Computed properties of LiB4Ge (Pmmm)

LiB4Ge was derived from CdB4Ge (Pmmm; itself made from AlB2 by substitution) by replacing Cd by Li.

The geometry is from PBE (VASP, 520 eV cutoff) under symmetry constraints.

Computing times, on virtual CPUs of a shared server
Method | k-points | One run
PBE (VASP) | 13×10×7 | 59 s on 1 CPU
One run is the wall time to compute the 6-atom cell from scratch, at fixed geometry with those k-points, plus any analysis of its bands, orbitals and charges, which differs between methods.

The density of states is a broadened average over interpolated bands, and can be 20% or more from the value at the Fermi level itself.

Formation energy (eV/atom): PBE gives 0.231
Volume per atom (Å³): PBE gives 9.55
Density of states at E_F (states/eV per atom): PBE gives 0.24

It has no band gap in PBE, and the states at the Fermi level are mainly B p. The machine-learned potential MACE-MPA-0 has no result, as it relaxes the crystal to another structure.

In PBE it is unstable against its elements.

The crystal is orthorhombic, Pmmm (No. 47), with a = 3.047 Å, b = 3.641 Å, c = 5.167 Å. Its sites are B 2t (1/2, 1/2, 0.168), 2r (0, 1/2, 0.331); Ge 1d (1/2, 0, 1/2); Li 1a (0, 0, 0).